Relaxed structures: Al4NP2As

In Al4NP2As, every Al atom was replaced by B, Ga or In. Each began in the structure of Al4NP2As, and the atoms and the lattice relaxed within its symmetry.

Al4NP2As (Pmm2), relaxed in r2SCAN+rVV10+SOC (our DFT code):
{"group": "Pmm2", "cell": {"a": 3.724, "b": 3.727, "c": 10.261}, "sites": [["Al", "1a", 0, 0, 0.0497], ["Al", "1a", 0, 0, 0.4824], ["Al", "1d", 0.5, 0.5, 0.2093], ["Al", "1d", 0.5, 0.5, 0.7585], ["As", "1c", 0.5, 0, 0.9036], ["N", "1b", 0, 0.5, 0.1301], ["P", "1b", 0, 0.5, 0.6205], ["P", "1c", 0.5, 0, 0.3458]]}

Al4NP2As (Pmm2), relaxed in TM (VASP):
{"group": "Pmm2", "cell": {"a": 3.728, "b": 3.732, "c": 10.146}, "sites": [["Al", "1a", 0, 0, 0.0537], ["Al", "1a", 0, 0, 0.4811], ["Al", "1d", 0.5, 0.5, 0.2064], ["Al", "1d", 0.5, 0.5, 0.7588], ["As", "1c", 0.5, 0, 0.9055], ["N", "1b", 0, 0.5, 0.1309], ["P", "1b", 0, 0.5, 0.6199], ["P", "1c", 0.5, 0, 0.3438]]}

Al4NP2As (Pmm2), relaxed in vdW-DF2 (SIESTA):
{"group": "Pmm2", "cell": {"a": 3.824, "b": 3.827, "c": 10.696}, "sites": [["Al", "1a", 0, 0, 0.0419], ["Al", "1a", 0, 0, 0.4847], ["Al", "1d", 0.5, 0.5, 0.2185], ["Al", "1d", 0.5, 0.5, 0.7548], ["As", "1c", 0.5, 0, 0.8983], ["N", "1b", 0, 0.5, 0.131], ["P", "1b", 0, 0.5, 0.6197], ["P", "1c", 0.5, 0, 0.3512]]}

B4NP2As (Pmm2), unstable to distortion according to a learned potential, relaxed in r2SCAN (our DFT code):
{"group": "Pmm2", "cell": {"a": 3.11, "b": 3.119, "c": 8.772}, "sites": [["As", "1b", 0, 0.5, 0.1087], ["B", "1a", 0, 0, 0.5111], ["B", "1a", 0, 0, 0.966], ["B", "1d", 0.5, 0.5, 0.2514], ["B", "1d", 0.5, 0.5, 0.7721], ["N", "1c", 0.5, 0, 0.8698], ["P", "1b", 0, 0.5, 0.641], ["P", "1c", 0.5, 0, 0.38]]}

B4NP2As (Pmm2), unstable to distortion according to a learned potential, relaxed in r2SCAN+rVV10+SOC (our DFT code):
{"group": "Pmm2", "cell": {"a": 3.105, "b": 3.115, "c": 8.76}, "sites": [["As", "1b", 0, 0.5, 0.1086], ["B", "1a", 0, 0, 0.5111], ["B", "1a", 0, 0, 0.9658], ["B", "1d", 0.5, 0.5, 0.2513], ["B", "1d", 0.5, 0.5, 0.7723], ["N", "1c", 0.5, 0, 0.8698], ["P", "1b", 0, 0.5, 0.6411], ["P", "1c", 0.5, 0, 0.3799]]}

B4NP2As (Pmm2), unstable to distortion according to a learned potential, relaxed in TM (VASP):
{"group": "Pmm2", "cell": {"a": 3.093, "b": 3.104, "c": 8.739}, "sites": [["As", "1b", 0, 0.5, 0.1084], ["B", "1a", 0, 0, 0.5116], ["B", "1a", 0, 0, 0.9641], ["B", "1d", 0.5, 0.5, 0.2522], ["B", "1d", 0.5, 0.5, 0.7728], ["N", "1c", 0.5, 0, 0.8692], ["P", "1b", 0, 0.5, 0.6413], ["P", "1c", 0.5, 0, 0.3804]]}

B4NP2As (Pmm2), unstable to distortion according to a learned potential, relaxed in vdW-DF2 (SIESTA):
{"group": "Pmm2", "cell": {"a": 3.194, "b": 3.204, "c": 9.015}, "sites": [["As", "1b", 0, 0.5, 0.109], ["B", "1a", 0, 0, 0.5111], ["B", "1a", 0, 0, 0.9676], ["B", "1d", 0.5, 0.5, 0.2528], ["B", "1d", 0.5, 0.5, 0.7691], ["N", "1c", 0.5, 0, 0.8692], ["P", "1b", 0, 0.5, 0.6407], ["P", "1c", 0.5, 0, 0.3805]]}

Ga4NP2As (Pmm2), relaxed in r2SCAN+rVV10+SOC (our DFT code):
{"group": "Pmm2", "cell": {"a": 3.731, "b": 3.731, "c": 10.398}, "sites": [["As", "1b", 0, 0.5, 0.1039], ["Ga", "1a", 0, 0, 0.5137], ["Ga", "1a", 0, 0, 0.9612], ["Ga", "1d", 0.5, 0.5, 0.2459], ["Ga", "1d", 0.5, 0.5, 0.7794], ["N", "1c", 0.5, 0, 0.8699], ["P", "1b", 0, 0.5, 0.6465], ["P", "1c", 0.5, 0, 0.3796]]}

Ga4NP2As (Pmm2), relaxed in TM (VASP):
{"group": "Pmm2", "cell": {"a": 3.741, "b": 3.741, "c": 10.384}, "sites": [["As", "1b", 0, 0.5, 0.1039], ["Ga", "1a", 0, 0, 0.5136], ["Ga", "1a", 0, 0, 0.9604], ["Ga", "1d", 0.5, 0.5, 0.2467], ["Ga", "1d", 0.5, 0.5, 0.7794], ["N", "1c", 0.5, 0, 0.8694], ["P", "1b", 0, 0.5, 0.6465], ["P", "1c", 0.5, 0, 0.38]]}

Ga4NP2As (Pmm2), relaxed in vdW-DF2 (SIESTA):
{"group": "Pmm2", "cell": {"a": 3.894, "b": 3.897, "c": 10.956}, "sites": [["As", "1c", 0.5, 0, 0.8926], ["Ga", "1a", 0, 0, 0.0347], ["Ga", "1a", 0, 0, 0.4875], ["Ga", "1d", 0.5, 0.5, 0.2261], ["Ga", "1d", 0.5, 0.5, 0.7517], ["N", "1b", 0, 0.5, 0.1309], ["P", "1b", 0, 0.5, 0.6195], ["P", "1c", 0.5, 0, 0.3569]]}

In4NP2As (Pmm2), relaxed in r2SCAN (our DFT code):
{"group": "Pmm2", "cell": {"a": 4.061, "b": 4.067, "c": 11.346}, "sites": [["As", "1c", 0.5, 0, 0.8963], ["In", "1a", 0, 0, 0.0389], ["In", "1a", 0, 0, 0.4863], ["In", "1d", 0.5, 0.5, 0.2203], ["In", "1d", 0.5, 0.5, 0.7548], ["N", "1b", 0, 0.5, 0.1298], ["P", "1b", 0, 0.5, 0.6204], ["P", "1c", 0.5, 0, 0.3532]]}

In4NP2As (Pmm2), relaxed in PBEsol (our DFT code):
{"group": "Pmm2", "cell": {"a": 4.044, "b": 4.051, "c": 11.303}, "sites": [["As", "1c", 0.5, 0, 0.8961], ["In", "1a", 0, 0, 0.0391], ["In", "1a", 0, 0, 0.4863], ["In", "1d", 0.5, 0.5, 0.2205], ["In", "1d", 0.5, 0.5, 0.7544], ["N", "1b", 0, 0.5, 0.1299], ["P", "1b", 0, 0.5, 0.6202], ["P", "1c", 0.5, 0, 0.3534]]}

In4NP2As (Pmm2), relaxed in r2SCAN+rVV10+SOC (our DFT code):
{"group": "Pmm2", "cell": {"a": 4.049, "b": 4.051, "c": 11.287}, "sites": [["As", "1c", 0.5, 0, 0.8967], ["In", "1a", 0, 0, 0.0393], ["In", "1a", 0, 0, 0.4861], ["In", "1d", 0.5, 0.5, 0.2199], ["In", "1d", 0.5, 0.5, 0.7549], ["N", "1b", 0, 0.5, 0.1298], ["P", "1b", 0, 0.5, 0.6205], ["P", "1c", 0.5, 0, 0.353]]}

In4NP2As (Pmm2), relaxed in TM (VASP):
{"group": "Pmm2", "cell": {"a": 4.052, "b": 4.058, "c": 11.256}, "sites": [["As", "1c", 0.5, 0, 0.8971], ["In", "1a", 0, 0, 0.0404], ["In", "1a", 0, 0, 0.4858], ["In", "1d", 0.5, 0.5, 0.2191], ["In", "1d", 0.5, 0.5, 0.7549], ["N", "1b", 0, 0.5, 0.1301], ["P", "1b", 0, 0.5, 0.6202], ["P", "1c", 0.5, 0, 0.3524]]}

In4NP2As (Pmm2), relaxed in vdW-DF2 (SIESTA):
{"group": "Pmm2", "cell": {"a": 4.224, "b": 4.23, "c": 11.919}, "sites": [["As", "1c", 0.5, 0, 0.893], ["In", "1a", 0, 0, 0.0349], ["In", "1a", 0, 0, 0.4876], ["In", "1d", 0.5, 0.5, 0.2252], ["In", "1d", 0.5, 0.5, 0.7525], ["N", "1b", 0, 0.5, 0.1303], ["P", "1b", 0, 0.5, 0.6198], ["P", "1c", 0.5, 0, 0.3566]]}

Ga4NP2As (Pmm2), held on the lattice of Al4NP2As, relaxed in r2SCAN (our DFT code):
{"group": "Pmm2", "cell": {"a": 3.729, "b": 3.732, "c": 10.29}, "sites": [["As", "1c", 0.5, 0, 0.8963], ["Ga", "1a", 0, 0, 0.0393], ["Ga", "1a", 0, 0, 0.4862], ["Ga", "1d", 0.5, 0.5, 0.2203], ["Ga", "1d", 0.5, 0.5, 0.7541], ["N", "1b", 0, 0.5, 0.1302], ["P", "1b", 0, 0.5, 0.6203], ["P", "1c", 0.5, 0, 0.3532]]}

Ga4NP2As (Pmm2), held on the lattice of Al4NP2As, relaxed in r2SCAN+rVV10+SOC (our DFT code):
{"group": "Pmm2", "cell": {"a": 3.724, "b": 3.727, "c": 10.262}, "sites": [["As", "1c", 0.5, 0, 0.8966], ["Ga", "1a", 0, 0, 0.0396], ["Ga", "1a", 0, 0, 0.4861], ["Ga", "1d", 0.5, 0.5, 0.2199], ["Ga", "1d", 0.5, 0.5, 0.7543], ["N", "1b", 0, 0.5, 0.1302], ["P", "1b", 0, 0.5, 0.6203], ["P", "1c", 0.5, 0, 0.353]]}

Ga4NP2As (Pmm2), held on the lattice of Al4NP2As, relaxed in TM (VASP):
{"group": "Pmm2", "cell": {"a": 3.728, "b": 3.732, "c": 10.145}, "sites": [["As", "1c", 0.5, 0, 0.8976], ["Ga", "1a", 0, 0, 0.0417], ["Ga", "1a", 0, 0, 0.4849], ["Ga", "1d", 0.5, 0.5, 0.2187], ["Ga", "1d", 0.5, 0.5, 0.7542], ["N", "1b", 0, 0.5, 0.131], ["P", "1b", 0, 0.5, 0.6198], ["P", "1c", 0.5, 0, 0.352]]}

Ga4NP2As (Pmm2), held on the lattice of Al4NP2As, relaxed in vdW-DF2 (SIESTA):
{"group": "Pmm2", "cell": {"a": 3.824, "b": 3.827, "c": 10.696}, "sites": [["As", "1c", 0.5, 0, 0.8933], ["Ga", "1a", 0, 0, 0.0357], ["Ga", "1a", 0, 0, 0.4872], ["Ga", "1d", 0.5, 0.5, 0.2251], ["Ga", "1d", 0.5, 0.5, 0.7519], ["N", "1b", 0, 0.5, 0.131], ["P", "1b", 0, 0.5, 0.6195], ["P", "1c", 0.5, 0, 0.3562]]}
